Relaxed structures: HfTi3

Films of HfTi3 with (100) faces were cut to different thicknesses. Each has the bulk's composition, and bare surfaces. Indices refer to the conventional cell of the ordered crystal (Imm2). On the hexagonal axes of the simpler crystal in which Ti and Hf aren't told apart, (100) is of the type {11-20}. The in-plane lattice was held at the bulk's, and all atoms relaxed.

The (100) surface of HfTi3 (Imm2), 4.5 Å film, relaxed in PBEsol:
12
Lattice="9.393 0 0 0 5.1288 0 0 0 15.9909" pbc="T T F"
Hf 0 4.08 6.522
Ti 2.254 1.094 6.641
Ti 7.139 1.094 6.641
Ti 4.697 4.001 6.63
Hf 4.697 1.536 7.995
Ti 0 1.748 7.995
Ti 2.386 3.476 7.995
Ti 7.007 3.476 7.995
Ti 2.254 1.094 9.35
Ti 7.139 1.094 9.35
Ti 4.697 4.001 9.361
Hf 0 4.08 9.469

The (100) surface of HfTi3 (Imm2), 6.0 Å film, relaxed in PBEsol:
16
Lattice="9.393 0 0 0 5.1288 0 0 0 17.4864" pbc="T T F"
Hf 0 4.061 6.577
Ti 4.697 4.15 6.606
Ti 2.219 1.007 6.697
Ti 7.174 1.007 6.697
Hf 4.697 1.705 7.963
Ti 2.363 3.429 8.039
Ti 7.03 3.429 8.039
Ti 0 1.727 8.125
Ti 2.333 0.864 9.447
Ti 7.06 0.864 9.447
Ti 4.697 4.291 9.362
Hf 0 4.27 9.524
Ti 2.478 3.572 10.789
Ti 6.915 3.572 10.789
Hf 4.697 1.497 10.909
Ti 0 1.586 10.881

The (100) surface of HfTi3 (Imm2), 7.5 Å film, relaxed in PBEsol:
20
Lattice="9.393 0 0 0 5.1288 0 0 0 18.9819" pbc="T T F"
Hf 0 4.097 6.545
Ti 4.697 4.119 6.649
Ti 2.252 1.018 6.682
Ti 7.141 1.018 6.682
Hf 4.697 1.663 7.99
Ti 0 1.769 8.06
Ti 2.369 3.401 8.053
Ti 7.024 3.401 8.053
Ti 2.332 0.9 9.491
Ti 7.061 0.9 9.491
Ti 4.697 4.206 9.491
Hf 0 4.307 9.491
Ti 0 1.769 10.922
Ti 2.369 3.401 10.928
Ti 7.024 3.401 10.928
Hf 4.697 1.663 10.992
Ti 2.252 1.018 12.3
Ti 7.141 1.018 12.3
Ti 4.697 4.119 12.333
Hf 0 4.097 12.437

The (100) surface of HfTi3 (Imm2), 9.0 Å film, relaxed in PBEsol:
24
Lattice="9.393 0 0 0 5.1288 0 0 0 20.4773" pbc="T T F"
Hf 0 4.065 6.537
Ti 4.697 4.137 6.625
Ti 2.244 0.997 6.697
Ti 7.149 0.997 6.697
Hf 4.697 1.689 7.971
Ti 2.366 3.402 8.044
Ti 7.027 3.402 8.044
Ti 0 1.739 8.078
Ti 4.697 4.259 9.44
Ti 2.324 0.914 9.511
Ti 7.069 0.914 9.511
Hf 0 4.259 9.488
Ti 0 1.694 11.038
Hf 4.697 1.695 10.99
Ti 2.372 3.479 10.966
Ti 7.021 3.479 10.966
Ti 2.33 0.837 12.433
Ti 7.063 0.837 12.433
Ti 4.697 4.303 12.4
Hf 0 4.253 12.507
Ti 2.452 3.561 13.78
Ti 6.941 3.561 13.78
Hf 4.697 1.5 13.94
Ti 0 1.573 13.853
